Relaxed structures: LiAg2Ga

Films of LiAg2Ga with (110) faces were cut to different thicknesses. Each has the bulk's composition, and bare surfaces. The in-plane lattice was held at the bulk's, and all atoms relaxed.

The (110) surface of LiAg2Ga (Fm-3m), 4.5 Å film, relaxed in PBE (VASP):
8
Lattice="4.5076 0 0 0 6.3747 0 0 0 15.2546" pbc="T T F"
Li 2.254 3.187 6.169
Ga 2.254 0 6.476
Ag 0 1.483 6.652
Ag 0 4.891 6.652
Ag 2.254 1.704 8.602
Ag 2.254 4.671 8.602
Ga 0 3.187 8.779
Li 0 0 9.086

The (110) surface of LiAg2Ga (Fm-3m), 6.8 Å film, relaxed in PBE (VASP):
12
Lattice="4.5076 0 0 0 6.3747 0 0 0 17.5092" pbc="T T F"
Ga 2.254 0 6.446
Li 2.254 3.187 6.371
Ag 0 1.535 6.558
Ag 0 4.839 6.558
Li 0 0 8.755
Ag 2.254 1.592 8.755
Ga 0 3.187 8.755
Ag 2.254 4.783 8.755
Ag 0 1.535 10.952
Ag 0 4.839 10.952
Ga 2.254 0 11.064
Li 2.254 3.187 11.138

The (110) surface of LiAg2Ga (Fm-3m), 9.0 Å film, relaxed in PBE (VASP):
16
Lattice="4.5076 0 0 0 6.3747 0 0 0 19.7639" pbc="T T F"
Ga 2.254 0 6.315
Li 2.254 3.187 6.353
Ag 0 1.467 6.641
Ag 0 4.907 6.641
Ag 2.254 1.567 8.657
Ag 2.254 4.808 8.657
Ga 0 3.187 8.774
Li 0 0 8.954
Li 2.254 3.187 10.81
Ga 2.254 0 10.99
Ag 0 1.621 11.107
Ag 0 4.754 11.107
Ag 2.254 1.72 13.123
Ag 2.254 4.655 13.123
Li 0 0 13.411
Ga 0 3.187 13.449
